Relaxed structures from a DFT study of Se on C's site in C (Fd-3m)

They can include metastable forms and reference structures, such as a clean host or a free molecule. Learned potentials proposed many of the starting structures, and made any amorphous part.

A periodic cell (C279Se, charge +1, atomic moments summing to 0.6 μB), relaxed in r2SCAN:
280
Lattice="0 -7.1195 10.6792 -7.1195 -10.6792 0 10.6792 0 -7.1195" pbc="T T T"
C 9.303 -1.381 -6.71
Se 3.912 -10.319 -6.59
C 4.89 -7.54 -5.777
C 6.675 -5.778 -5.783
C 8.454 -4.006 -5.787
C 8.45 -0.432 -5.798
C 2.966 -9.119 -5.619
C 5.787 -6.663 -4.889
C 7.566 -4.891 -4.894
C 5.786 -3.113 -4.896
C 9.347 -3.114 -4.897
C 7.567 -1.332 -4.898
C 2.183 -10.197 -4.848
C 3.992 -8.381 -4.839
C 3.124 -11.111 -3.997
C 1.3 -9.326 -3.968
C 4.895 -9.337 -3.986
C 6.675 -7.56 -4.003
C 3.109 -7.516 -3.96
C 4.893 -5.772 -3.999
C 6.677 -3.999 -4.006
C 4.897 -2.223 -4.006
C 8.459 -2.219 -4.009
C 6.674 -0.441 -4.005
C 2.227 -12.009 -3.115
C 0.429 -10.227 -3.098
C 4.007 -10.227 -3.103
C 2.216 -8.438 -3.092
C 5.785 -8.447 -3.108
C 0.44 -6.669 -3.11
C 7.565 -6.672 -3.115
C 4.001 -6.647 -3.091
C 2.225 -4.889 -3.111
C 5.787 -4.888 -3.114
C 4.007 -3.113 -3.116
C 7.568 -3.111 -3.118
C 5.788 -1.335 -3.117
C 3.117 -12.903 -2.224
C -2.22 -11.124 -2.227
C 1.333 -11.119 -2.222
C 4.897 -11.123 -2.218
C -0.454 -9.34 -2.214
C 3.111 -9.337 -2.216
C 1.329 -7.555 -2.213
C 4.89 -7.555 -2.22
C -0.447 -5.784 -2.223
C 3.114 -5.77 -2.211
C 6.673 -5.781 -2.227
C 1.335 -4.009 -2.228
C 4.896 -4.001 -2.223
C 8.456 -4.002 -2.228
C 3.118 -2.227 -2.227
C 6.678 -2.223 -2.226
C 2.224 -13.791 -1.338
C 0.446 -12.012 -1.335
C 4.004 -12.011 -1.335
C -1.337 -10.233 -1.331
C 2.222 -10.231 -1.331
C 5.784 -10.232 -1.332
C -3.11 -8.453 -1.334
C 7.561 -8.454 -1.34
C 0.44 -8.449 -1.328
C 4.002 -8.45 -1.331
C -1.335 -6.673 -1.332
C 2.223 -6.667 -1.326
C 5.78 -6.673 -1.338
C 0.446 -4.897 -1.335
C 4.005 -4.889 -1.329
C 7.564 -4.892 -1.34
C 2.231 -3.121 -1.338
C 5.789 -3.114 -1.337
C 4.013 -1.339 -1.338
C 3.114 -14.682 -0.451
C 6.663 -7.564 -0.457
C 8.45 -5.785 -0.455
C 1.335 -12.902 -0.446
C 4.893 -12.9 -0.448
C -3.986 -11.129 -0.442
C -0.444 -11.122 -0.443
C 3.112 -11.122 -0.445
C -2.222 -9.343 -0.441
C 1.332 -9.34 -0.442
C 4.89 -9.343 -0.446
C -0.447 -7.561 -0.44
C 3.112 -7.561 -0.442
C -3.991 -7.546 -0.444
C -2.223 -5.781 -0.445
C 1.334 -5.783 -0.44
C 4.895 -5.783 -0.445
C -0.445 -4.012 -0.449
C 3.122 -4.007 -0.441
C 6.676 -4.005 -0.447
C 1.34 -2.244 -0.449
C 4.903 -2.229 -0.444
C 0.445 -13.793 0.442
C 4.002 -13.785 0.436
C -1.33 -12.015 0.445
C 2.222 -12.01 0.443
C 5.782 -12.013 0.443
C -3.105 -10.235 0.449
C 0.445 -10.231 0.446
C 4.001 -10.233 0.444
C -1.334 -8.451 0.449
C 2.223 -8.452 0.447
C 5.777 -8.456 0.439
C -3.107 -6.665 0.447
C 0.445 -6.673 0.449
C 4.004 -6.674 0.445
C 7.546 -6.678 0.422
C -1.333 -4.896 0.445
C 2.228 -4.897 0.447
C 5.789 -4.899 0.444
C 9.34 -4.891 0.435
C 0.451 -3.126 0.442
C 4.026 -3.133 0.449
C -4.872 -8.427 0.45
C 2.288 -1.386 0.454
C 1.334 -14.682 1.332
C -3.964 -12.942 1.342
C -0.443 -12.904 1.335
C 3.111 -12.898 1.331
C -2.216 -11.126 1.34
C 1.333 -11.121 1.334
C 4.89 -11.124 1.332
C -3.989 -9.344 1.342
C -0.444 -9.342 1.337
C 3.112 -9.343 1.334
C 6.663 -9.349 1.327
C -2.221 -7.56 1.338
C 1.335 -7.563 1.337
C 4.892 -7.565 1.332
C 8.417 -7.572 1.293
C -0.444 -5.784 1.337
C 3.117 -5.787 1.336
C 6.672 -5.789 1.328
C 10.229 -5.787 1.312
C 1.341 -4.013 1.338
C 4.906 -4.015 1.335
C -0.435 -2.233 1.324
C -5.585 -11.272 1.481
C 3.999 -15.547 2.198
C -1.331 -13.797 2.224
C 2.219 -13.784 2.22
C -3.095 -12.022 2.235
C 0.443 -12.01 2.223
C 4.001 -12.011 2.222
C -1.331 -10.232 2.228
C 2.223 -10.232 2.223
C 5.778 -10.238 2.221
C 0.446 -8.453 2.226
C 4.003 -8.455 2.223
C 7.546 -8.463 2.211
C -3.108 -8.449 2.23
C -1.333 -6.672 2.228
C 2.227 -6.675 2.225
C 5.782 -6.676 2.221
C 9.298 -6.689 2.157
C 0.448 -4.897 2.227
C 4.01 -4.901 2.226
C 7.561 -4.893 2.219
C 2.237 -3.133 2.234
C -6.645 -12.057 2.268
C -4.834 -10.242 2.275
C 1.322 -16.463 3.113
C -0.448 -14.682 3.114
C 3.107 -14.662 3.116
C -2.216 -12.908 3.119
C 1.328 -12.895 3.114
C 4.89 -12.897 3.114
C -0.445 -11.122 3.116
C 3.112 -11.121 3.112
C 6.664 -11.131 3.112
C 8.42 -9.381 3.098
C -2.219 -9.343 3.12
C 1.335 -9.343 3.114
C 4.892 -9.345 3.111
C -0.443 -7.563 3.116
C 3.115 -7.566 3.113
C 6.667 -7.567 3.108
C -2.225 -5.782 3.115
C 1.338 -5.787 3.116
C 4.895 -5.788 3.114
C -0.442 -4.007 3.116
C 3.122 -4.015 3.12
C -5.772 -12.939 3.15
C -3.968 -11.127 3.154
C -1.338 -15.573 4.003
C 2.177 -15.506 4.019
C -3.112 -13.797 4.007
C 0.423 -13.773 4.004
C 4 -13.78 4.006
C -4.885 -12.02 4.023
C -1.336 -12.011 4.008
C 2.221 -12.008 4.003
C 5.78 -12.014 4.004
C -3.098 -10.233 4.024
C 0.445 -10.232 4.003
C 4.004 -10.233 4.002
C 7.549 -10.25 3.999
C -1.332 -8.453 4.005
C 2.226 -8.455 4.003
C 5.782 -8.456 4.002
C 0.447 -6.675 4.004
C 4.006 -6.678 4.003
C 7.556 -6.671 3.999
C -1.334 -4.894 4.003
C 2.228 -4.901 4.008
C 0.449 -3.13 4.02
C -0.451 -16.459 4.894
C -2.226 -14.685 4.896
C 1.295 -14.641 4.9
C -4 -12.908 4.903
C -0.455 -12.896 4.893
C 3.109 -12.891 4.898
C -2.219 -11.123 4.902
C 1.333 -11.122 4.893
C 4.893 -11.12 4.894
C -4.004 -9.342 4.898
C -0.444 -9.346 4.893
C 3.116 -9.345 4.891
C 6.672 -9.343 4.89
C -2.226 -7.564 4.891
C 1.336 -7.566 4.891
C 4.895 -7.565 4.893
C -0.444 -5.785 4.892
C 3.117 -5.789 4.894
C 1.337 -4.014 4.902
C -3.115 -15.575 5.784
C 0.425 -15.56 5.792
C -4.894 -13.797 5.788
C -1.342 -13.791 5.785
C 2.214 -13.768 5.796
C -3.113 -12.015 5.789
C 0.44 -12.014 5.78
C 4.004 -12.007 5.786
C -1.333 -10.239 5.783
C 2.226 -10.234 5.78
C 0.446 -8.457 5.778
C 4.006 -8.456 5.781
C -1.337 -6.675 5.778
C 2.228 -6.678 5.781
C 5.784 -6.674 5.783
C 0.446 -4.899 5.785
C -2.223 -16.463 6.672
C -4.005 -14.685 6.674
C -0.456 -14.676 6.68
C -2.228 -12.906 6.676
C 1.328 -12.892 6.68
C -4.007 -11.125 6.674
C -0.445 -11.135 6.664
C 3.114 -11.12 6.675
C 1.335 -9.351 6.665
C -2.231 -9.35 6.663
C -0.448 -7.569 6.662
C 3.118 -7.567 6.669
C 1.336 -5.788 6.669
C 0.444 -10.258 7.541
C -1.344 -8.467 7.54
C -3.106 -17.356 7.556
C -4.895 -15.575 7.558
C -1.34 -15.571 7.568
C -3.118 -13.796 7.566
C -1.337 -12.021 7.561
C -3.119 -10.238 7.56
C 2.229 -8.461 7.555
C 0.444 -6.679 7.551
C -3.989 -16.465 8.438
C -5.788 -14.667 8.436
C -2.231 -11.134 8.447
C -0.449 -9.389 8.408
C 1.333 -7.573 8.432
C -2.226 -14.682 8.457
C -4.008 -12.903 8.452
C -4.871 -17.359 9.319
C -4.897 -13.787 9.343
C -3.119 -12.018 9.342
C -1.342 -10.256 9.33
C 0.435 -8.511 9.274
C -0.59 -7.73 10.012
C -5.699 -16.371 10.143

A periodic cell (C127Se, charge +2), relaxed in HSE06:
128
Lattice="7.1195 -7.1195 0 7.1195 0 7.1195 0 -7.1195 7.1195" pbc="T T T"
C 4.875 -3.984 1.337
C 3.137 -2.245 1.339
C 6.541 -5.654 1.466
C 1.469 -0.581 1.471
C 3.995 -4.892 2.225
C 2.226 -3.124 2.226
C 7.564 -8.495 2.266
C 5.742 -6.674 2.265
C 6.675 -7.564 3.131
C 4.875 -5.781 3.134
C 8.454 -5.785 3.129
C 3.116 -4.005 3.113
C 6.672 -3.984 3.134
C 1.341 -2.245 3.135
C 4.897 -2.224 3.114
C 3.137 -0.449 3.135
C 7.561 -10.234 4.004
C 5.78 -8.457 4.009
C 9.346 -8.456 4.014
C 4.004 -6.676 4.003
C 7.563 -6.674 4.015
C 2.226 -4.892 3.994
C 5.782 -4.892 4.013
C 4.005 -3.114 4.004
C 6.676 -9.342 4.895
C 4.896 -7.563 4.896
C 8.456 -7.565 4.899
C 3.137 -5.78 4.872
C 6.674 -5.783 4.9
C 10.232 -5.785 4.895
C 1.34 -3.983 4.873
C 4.897 -4.004 4.894
C 8.454 -4.006 4.896
C 3.116 -2.224 4.895
C 6.673 -2.245 4.873
C 4.875 -0.448 4.873
C 7.564 -11.972 5.742
C 2.265 -6.671 5.741
C 5.78 -10.228 5.78
C 9.346 -10.224 5.781
C 4.008 -8.456 5.782
C 7.562 -8.452 5.786
C 11.115 -8.456 5.782
C 5.785 -6.675 5.786
C 9.341 -6.673 5.786
C 4.013 -4.892 5.781
C 7.564 -4.896 5.786
C 5.782 -3.123 5.782
C 1.469 -5.648 6.536
C 6.541 -0.575 6.542
C 6.674 -11.108 6.673
C 4.897 -9.342 6.675
C 8.456 -9.338 6.673
C 3.13 -7.563 6.674
C 6.676 -7.563 6.675
C 10.229 -7.565 6.673
C 4.901 -5.783 6.673
C 8.454 -5.785 6.675
C 11.998 -5.783 6.673
C 3.137 -3.983 6.669
C 6.674 -4.01 6.673
C 10.233 -4.006 6.675
C 4.875 -2.245 6.67
C 8.454 -2.239 6.675
Se 7.568 -13.793 7.563
C 5.743 -11.974 7.564
C 9.385 -11.972 7.56
C 4.003 -10.234 7.563
C 7.563 -10.224 7.563
C 11.123 -10.233 7.565
C 2.265 -8.495 7.567
C 5.785 -8.452 7.563
C 9.341 -8.452 7.564
C 12.861 -8.494 7.563
C 4.014 -6.674 7.563
C 7.563 -6.674 7.564
C 11.112 -6.674 7.563
C 5.785 -4.896 7.564
C 9.341 -4.896 7.563
C 7.563 -3.125 7.564
C 8.454 -11.109 8.452
C 6.674 -9.339 8.454
C 10.232 -9.342 8.453
C 4.901 -7.564 8.454
C 8.454 -7.563 8.453
C 11.998 -7.564 8.454
C 3.13 -5.785 8.453
C 6.676 -5.785 8.453
C 10.23 -5.783 8.454
C 4.897 -4.006 8.453
C 8.456 -4.01 8.454
C 6.675 -2.24 8.454
C 11.127 -12.011 9.345
C 5.782 -10.225 9.345
C 9.345 -10.229 9.346
C 12.899 -10.239 9.346
C 4.014 -8.456 9.346
C 7.564 -8.452 9.341
C 11.117 -8.457 9.346
C 5.785 -6.673 9.341
C 9.341 -6.674 9.341
C 7.562 -4.896 9.342
C 9.384 -13.797 9.385
C 7.56 -11.973 9.384
C 10.234 -11.124 10.234
C 8.454 -9.342 10.231
C 12.013 -9.345 10.234
C 6.675 -7.564 10.228
C 10.232 -7.563 10.232
C 4.896 -5.785 10.231
C 8.456 -5.783 10.228
C 6.675 -4.006 10.231
C 11.123 -13.792 11.123
C 9.344 -12.012 11.128
C 12.899 -12.011 11.118
C 7.564 -10.234 11.123
C 11.122 -10.234 11.123
C 5.782 -8.456 11.114
C 9.345 -8.456 11.119
C 7.563 -6.673 11.113
C 12.013 -11.123 12.012
C 10.234 -9.344 12.013
C 8.454 -7.563 11.998
C 6.674 -5.783 11.997
C 12.862 -13.793 12.863
C 11.117 -12.011 12.9
C 9.345 -10.238 12.901
C 7.56 -8.494 12.862

A periodic cell (C127Se, charge +1, net moment 1 μB), relaxed in HSE06:
128
Lattice="7.1195 -7.1195 0 7.1195 0 7.1195 0 -7.1195 7.1195" pbc="T T T"
C 4.87 -3.973 1.34
C 3.13 -2.242 1.334
C 6.544 -5.552 1.535
C 1.47 -0.571 1.459
C 3.993 -4.886 2.23
C 2.223 -3.122 2.226
C 7.572 -8.49 2.26
C 5.752 -6.637 2.271
C 6.68 -7.551 3.125
C 4.87 -5.772 3.145
C 8.456 -5.774 3.134
C 3.11 -4.003 3.116
C 1.336 -2.246 3.135
C 4.891 -2.22 3.111
C 3.129 -0.444 3.131
C 6.677 -3.965 3.151
C 7.56 -10.235 4.006
C 9.342 -8.456 4.012
C 5.784 -8.448 4.005
C 3.997 -6.67 4.01
C 7.566 -6.668 4.015
C 2.22 -4.893 3.999
C 5.779 -4.884 4.02
C 4 -3.114 4.004
C 6.675 -9.338 4.895
C 4.895 -7.559 4.896
C 8.457 -7.561 4.899
C 3.119 -5.784 4.884
C 6.674 -5.779 4.9
C 10.24 -5.784 4.897
C 1.331 -3.99 4.88
C 4.889 -4.007 4.897
C 8.457 -4.005 4.895
C 6.676 -2.261 4.856
C 3.11 -2.225 4.894
C 4.871 -0.45 4.863
C 7.556 -11.984 5.755
C 5.781 -10.225 5.782
C 9.339 -10.228 5.783
C 4.005 -8.453 5.781
C 11.113 -8.459 5.777
C 7.563 -8.449 5.785
C 2.238 -6.675 5.758
C 5.784 -6.672 5.786
C 9.347 -6.672 5.786
C 4.001 -4.895 5.785
C 7.565 -4.895 5.785
C 5.779 -3.129 5.775
C 6.551 -0.641 6.448
C 1.414 -5.685 6.574
C 6.673 -11.103 6.679
C 4.894 -9.338 6.674
C 8.456 -9.336 6.674
C 3.121 -7.563 6.674
C 6.675 -7.56 6.674
C 10.237 -7.563 6.672
C 4.895 -5.784 6.673
C 8.457 -5.784 6.674
C 12.024 -5.791 6.681
C 3.119 -3.994 6.674
C 6.674 -4.011 6.67
C 10.24 -4.007 6.674
C 4.87 -2.255 6.663
C 8.457 -2.245 6.663
C 12.872 -8.501 7.528
Se 7.456 -13.838 7.606
C 5.751 -11.954 7.588
C 9.357 -11.987 7.565
C 4 -10.229 7.565
C 7.563 -10.219 7.566
C 11.117 -10.24 7.56
C 2.257 -8.489 7.566
C 5.784 -8.449 7.563
C 9.346 -8.448 7.562
C 4.006 -6.673 7.563
C 7.565 -6.672 7.562
C 11.126 -6.671 7.561
C 5.783 -4.896 7.562
C 9.346 -4.896 7.562
C 7.566 -3.126 7.557
C 10.241 -9.337 8.45
C 12.027 -7.549 8.439
C 4.895 -4.005 8.45
C 6.68 -2.236 8.442
C 8.454 -11.099 8.461
C 6.673 -9.334 8.455
C 4.895 -7.563 8.452
C 8.457 -7.561 8.451
C 3.12 -5.784 8.453
C 6.675 -5.784 8.45
C 10.236 -5.781 8.453
C 8.457 -4.009 8.451
C 11.124 -12.01 9.343
C 9.351 -10.221 9.344
C 12.903 -10.235 9.339
C 4.006 -8.454 9.344
C 7.565 -8.449 9.34
C 11.134 -8.447 9.337
C 5.783 -6.673 9.338
C 9.345 -6.672 9.339
C 7.563 -4.896 9.339
C 9.376 -13.795 9.379
C 7.56 -11.937 9.409
C 5.779 -10.216 9.351
C 10.238 -11.119 10.233
C 8.457 -9.34 10.229
C 12.021 -9.338 10.228
C 6.673 -7.565 10.224
C 10.24 -7.559 10.227
C 4.894 -5.784 10.228
C 8.455 -5.784 10.226
C 6.676 -4.005 10.228
C 11.12 -13.794 11.119
C 9.351 -12.009 11.131
C 12.901 -12.011 11.115
C 7.564 -10.232 11.123
C 11.128 -10.23 11.12
C 5.78 -8.461 11.106
C 9.351 -8.454 11.111
C 7.563 -6.676 11.109
C 12.019 -11.122 12.012
C 10.238 -9.343 12.009
C 8.454 -7.571 11.989
C 6.674 -5.788 11.993
C 12.872 -13.816 12.845
C 7.561 -8.52 12.827
C 11.133 -12.014 12.905
C 9.351 -10.242 12.899

A periodic cell (C127Se), relaxed in HSE06:
128
Lattice="7.1195 -7.1195 0 7.1195 0 7.1195 0 -7.1195 7.1195" pbc="T T T"
C 3.114 -2.229 1.334
C 4.869 -3.961 1.352
C 1.422 -0.54 1.436
C 6.554 -5.491 1.605
C 3.993 -4.88 2.239
C 2.216 -3.116 2.229
C 7.561 -8.478 2.255
C 5.759 -6.607 2.289
C 6.678 -7.541 3.13
C 8.457 -5.762 3.145
C 3.105 -4 3.12
C 1.327 -2.239 3.134
C 4.885 -2.216 3.111
C 3.114 -0.439 3.126
C 4.869 -5.762 3.159
C 6.683 -3.948 3.17
C 7.556 -10.232 4.008
C 9.335 -8.453 4.012
C 5.784 -8.442 4.01
C 3.993 -6.664 4.019
C 7.566 -6.661 4.021
C 2.214 -4.891 4.005
C 5.777 -4.874 4.031
C 3.995 -3.112 4.007
C 6.682 -2.274 4.844
C 6.674 -9.335 4.9
C 4.892 -7.556 4.901
C 8.456 -7.557 4.905
C 3.107 -5.785 4.895
C 6.673 -5.775 4.907
C 10.249 -5.784 4.905
C 1.323 -3.99 4.886
C 4.884 -4.007 4.903
C 8.462 -4.005 4.9
C 3.105 -2.224 4.896
C 4.869 -0.456 4.857
C 7.55 -11.988 5.764
C 5.783 -10.224 5.792
C 9.333 -10.228 5.787
C 11.113 -8.462 5.776
C 4.001 -8.449 5.787
C 7.563 -8.446 5.791
C 2.219 -6.675 5.77
C 5.781 -6.668 5.791
C 9.352 -6.671 5.792
C 3.991 -4.895 5.791
C 7.567 -4.894 5.79
C 5.777 -3.135 5.77
C 6.557 -0.708 6.389
C 1.383 -5.7 6.596
C 6.674 -11.102 6.694
C 4.891 -9.335 6.68
C 8.455 -9.333 6.68
C 3.108 -7.56 6.678
C 6.673 -7.557 6.679
C 10.246 -7.561 6.676
C 4.888 -5.783 6.678
C 8.461 -5.783 6.678
C 12.056 -5.802 6.697
C 3.107 -3.999 6.681
C 6.673 -4.012 6.671
C 10.249 -4.01 6.679
C 4.868 -2.264 6.658
C 8.458 -2.249 6.658
C 12.878 -8.514 7.502
Se 7.342 -13.822 7.598
C 9.338 -11.994 7.571
C 5.761 -11.94 7.625
C 3.995 -10.22 7.573
C 7.564 -10.215 7.575
C 11.112 -10.243 7.56
C 2.233 -8.474 7.567
C 5.781 -8.445 7.568
C 9.351 -8.445 7.566
C 3.995 -6.671 7.567
C 7.566 -6.67 7.566
C 11.143 -6.67 7.566
C 5.781 -4.896 7.564
C 9.352 -4.896 7.567
C 7.566 -3.126 7.556
C 12.056 -7.538 8.433
C 6.678 -2.235 8.436
C 8.455 -11.092 8.475
C 6.672 -9.329 8.463
C 10.248 -9.332 8.453
C 4.889 -7.559 8.455
C 8.46 -7.558 8.454
C 3.107 -5.782 8.457
C 6.673 -5.783 8.453
C 10.245 -5.78 8.457
C 4.892 -4.006 8.452
C 8.456 -4.009 8.452
C 11.12 -12.011 9.345
C 9.357 -10.215 9.348
C 12.904 -10.233 9.338
C 3.995 -8.448 9.344
C 7.567 -8.447 9.343
C 11.149 -8.439 9.335
C 5.78 -6.673 9.341
C 9.351 -6.67 9.342
C 7.563 -4.895 9.341
C 9.352 -13.791 9.37
C 7.564 -11.91 9.44
C 5.777 -10.207 9.363
C 10.241 -11.116 10.239
C 8.461 -9.337 10.233
C 12.025 -9.335 10.231
C 6.672 -7.566 10.225
C 10.248 -7.557 10.228
C 4.891 -5.784 10.231
C 8.455 -5.785 10.229
C 6.674 -4.005 10.231
C 11.115 -13.797 11.116
C 9.357 -12.008 11.141
C 12.902 -12.015 11.12
C 7.566 -10.231 11.127
C 11.133 -10.229 11.125
C 5.777 -8.467 11.103
C 9.356 -8.452 11.11
C 7.564 -6.68 11.111
C 12.025 -11.123 12.019
C 10.241 -9.343 12.012
C 8.455 -7.58 11.987
C 6.674 -5.797 11.998
C 12.881 -13.848 12.836
C 7.565 -8.545 12.805
C 11.151 -12.021 12.917
C 9.357 -10.246 12.903

A periodic cell (C127Se, charge -1, net moment 1 μB), relaxed in HSE06:
128
Lattice="7.1195 -7.1195 0 7.1195 0 7.1195 0 -7.1195 7.1195" pbc="T T T"
C 3.115 -2.229 1.329
C 4.861 -3.957 1.353
C 1.446 -0.534 1.423
C 6.527 -5.49 1.62
C 7.568 -8.462 2.237
C 3.99 -4.877 2.24
C 2.216 -3.113 2.228
C 5.755 -6.604 2.293
C 6.68 -7.537 3.119
C 8.456 -5.765 3.137
C 3.103 -3.999 3.119
C 1.326 -2.232 3.127
C 4.886 -2.215 3.111
C 3.113 -0.434 3.122
C 4.861 -5.762 3.16
C 6.681 -3.951 3.166
C 7.56 -10.231 4.007
C 9.335 -8.451 4.008
C 5.788 -8.443 4.006
C 3.994 -6.663 4.019
C 7.565 -6.66 4.015
C 2.215 -4.891 4.006
C 5.773 -4.874 4.029
C 3.995 -3.111 4.007
C 6.681 -2.271 4.848
C 6.676 -9.337 4.899
C 4.895 -7.557 4.899
C 8.455 -7.557 4.9
C 3.112 -5.788 4.893
C 6.673 -5.774 4.904
C 10.246 -5.784 4.903
C 1.326 -3.991 4.888
C 4.885 -4.007 4.903
C 8.46 -4.004 4.898
C 3.103 -2.224 4.895
C 4.862 -0.459 4.853
C 7.565 -12 5.778
C 5.788 -10.229 5.794
C 9.335 -10.229 5.787
C 4.006 -8.45 5.787
C 11.11 -8.464 5.773
C 7.565 -8.447 5.79
C 2.235 -6.669 5.775
C 5.783 -6.668 5.79
C 9.35 -6.672 5.79
C 3.995 -4.894 5.79
C 7.566 -4.893 5.788
C 5.773 -3.134 5.77
C 6.528 -0.728 6.392
C 1.436 -5.694 6.597
C 6.678 -11.114 6.699
C 4.895 -9.338 6.68
C 8.456 -9.336 6.681
C 3.116 -7.561 6.678
C 6.675 -7.558 6.679
C 10.243 -7.562 6.675
C 4.892 -5.782 6.678
C 8.46 -5.782 6.677
C 12.048 -5.803 6.699
C 3.113 -3.995 6.685
C 6.673 -4.009 6.67
C 10.246 -4.008 6.679
C 4.862 -2.265 6.66
C 8.457 -2.244 6.66
C 12.874 -8.518 7.502
Se 7.28 -13.792 7.569
C 9.356 -11.995 7.566
C 5.754 -11.942 7.631
C 3.994 -10.22 7.574
C 7.565 -10.22 7.577
C 11.113 -10.242 7.559
C 2.239 -8.468 7.569
C 5.783 -8.447 7.569
C 9.35 -8.447 7.566
C 4 -6.671 7.567
C 7.567 -6.67 7.566
C 11.136 -6.671 7.566
C 5.783 -4.894 7.564
C 9.35 -4.894 7.567
C 7.566 -3.121 7.556
C 12.048 -7.537 8.434
C 6.679 -2.226 8.433
C 8.456 -11.097 8.474
C 6.673 -9.332 8.463
C 10.247 -9.333 8.454
C 4.893 -7.56 8.456
C 8.46 -7.56 8.456
C 3.116 -5.782 8.456
C 6.675 -5.783 8.455
C 10.243 -5.779 8.458
C 4.895 -4.004 8.453
C 8.456 -4.006 8.453
C 11.125 -12.011 9.347
C 9.354 -10.217 9.348
C 12.908 -10.232 9.339
C 3.996 -8.448 9.343
C 7.566 -8.449 9.345
C 11.145 -8.439 9.336
C 5.783 -6.674 9.344
C 9.35 -6.67 9.344
C 7.565 -4.895 9.343
C 9.357 -13.794 9.36
C 7.556 -11.919 9.435
C 5.773 -10.207 9.363
C 10.242 -11.117 10.239
C 8.46 -9.338 10.235
C 12.026 -9.335 10.23
C 6.673 -7.567 10.229
C 10.246 -7.558 10.23
C 4.895 -5.785 10.235
C 8.455 -5.785 10.233
C 6.676 -4.005 10.233
C 11.114 -13.798 11.115
C 9.354 -12.009 11.137
C 12.907 -12.018 11.127
C 7.562 -10.231 11.127
C 11.135 -10.23 11.126
C 5.773 -8.468 11.104
C 9.354 -8.452 11.115
C 7.565 -6.681 11.118
C 12.025 -11.126 12.022
C 10.242 -9.344 12.014
C 8.456 -7.578 11.996
C 6.679 -5.804 12.013
C 12.874 -13.856 12.84
C 7.557 -8.541 12.817
C 11.144 -12.022 12.917
C 9.354 -10.244 12.905

A periodic cell (C127Se, charge -2), relaxed in HSE06:
128
Lattice="7.1195 -7.1195 0 7.1195 0 7.1195 0 -7.1195 7.1195" pbc="T T T"
C 4.86 -3.958 1.348
C 3.123 -2.236 1.322
C 1.487 -0.553 1.423
C 6.513 -5.487 1.616
C 7.579 -8.458 2.224
C 3.991 -4.88 2.236
C 2.222 -3.117 2.224
C 5.757 -6.605 2.285
C 6.686 -7.536 3.101
C 8.456 -5.769 3.126
C 3.105 -4.003 3.116
C 1.335 -2.235 3.121
C 4.891 -2.219 3.108
C 3.119 -0.436 3.119
C 4.859 -5.763 3.157
C 6.683 -3.956 3.159
C 7.568 -10.234 4.004
C 9.339 -8.454 4.003
C 5.794 -8.444 3.998
C 3.996 -6.665 4.016
C 7.569 -6.663 4.005
C 2.219 -4.894 4.005
C 5.773 -4.877 4.024
C 3.998 -3.114 4.004
C 6.683 -2.271 4.849
C 6.679 -9.341 4.894
C 4.9 -7.56 4.893
C 8.458 -7.56 4.894
C 3.116 -5.793 4.893
C 6.676 -5.778 4.897
C 10.248 -5.786 4.897
C 1.334 -3.995 4.887
C 4.89 -4.009 4.9
C 8.462 -4.007 4.893
C 3.105 -2.225 4.892
C 4.859 -0.464 4.85
C 7.573 -12.011 5.785
C 5.793 -10.233 5.791
C 9.34 -10.232 5.783
C 4.012 -8.453 5.783
C 7.568 -8.452 5.784
C 11.111 -8.467 5.77
C 2.245 -6.668 5.778
C 5.788 -6.67 5.784
C 9.352 -6.675 5.783
C 4.001 -4.894 5.787
C 7.567 -4.896 5.783
C 5.774 -3.136 5.769
C 6.516 -0.737 6.391
C 1.464 -5.692 6.599
C 6.683 -11.126 6.698
C 4.9 -9.343 6.676
C 8.458 -9.34 6.677
C 3.125 -7.563 6.677
C 6.679 -7.562 6.674
C 10.243 -7.565 6.672
C 4.898 -5.784 6.674
C 8.462 -5.785 6.673
C 12.043 -5.806 6.694
C 3.12 -3.996 6.686
C 6.676 -4.011 6.668
C 10.248 -4.011 6.675
C 4.86 -2.268 6.659
C 8.459 -2.247 6.657
C 12.878 -8.518 7.501
Se 7.258 -13.788 7.562
C 9.368 -12 7.561
C 5.756 -11.949 7.625
C 3.999 -10.226 7.57
C 7.567 -10.226 7.574
C 11.118 -10.243 7.556
C 2.253 -8.472 7.571
C 5.788 -8.452 7.566
C 9.352 -8.452 7.563
C 4.006 -6.675 7.564
C 7.568 -6.674 7.563
C 11.132 -6.673 7.563
C 5.788 -4.896 7.561
C 9.352 -4.896 7.564
C 7.569 -3.121 7.552
C 12.044 -7.539 8.431
C 8.459 -4.008 8.45
C 6.686 -2.22 8.428
C 8.458 -11.101 8.47
C 6.675 -9.337 8.46
C 10.248 -9.337 8.451
C 4.899 -7.566 8.454
C 8.462 -7.562 8.453
C 3.125 -5.787 8.451
C 6.679 -5.786 8.453
C 10.243 -5.782 8.454
C 4.9 -4.005 8.451
C 11.131 -12.015 9.344
C 9.354 -10.221 9.345
C 12.914 -10.233 9.335
C 4.002 -8.455 9.341
C 7.568 -8.452 9.343
C 11.143 -8.441 9.334
C 5.788 -6.678 9.342
C 9.352 -6.673 9.343
C 7.568 -4.896 9.343
C 9.369 -13.805 9.352
C 7.552 -11.926 9.426
C 5.773 -10.211 9.359
C 10.245 -11.122 10.234
C 8.461 -9.341 10.234
C 12.03 -9.338 10.227
C 6.675 -7.57 10.23
C 10.248 -7.561 10.229
C 4.9 -5.787 10.234
C 8.457 -5.787 10.233
C 6.679 -4.006 10.233
C 11.118 -13.802 11.112
C 9.353 -12.014 11.129
C 12.912 -12.023 11.127
C 7.561 -10.234 11.123
C 11.137 -10.233 11.123
C 5.773 -8.471 11.103
C 9.353 -8.454 11.116
C 7.568 -6.685 11.121
C 12.029 -11.129 12.018
C 10.245 -9.345 12.012
C 8.456 -7.579 12
C 6.684 -5.811 12.024
C 12.876 -13.86 12.842
C 7.552 -8.541 12.822
C 11.141 -12.024 12.911
C 9.354 -10.246 12.901
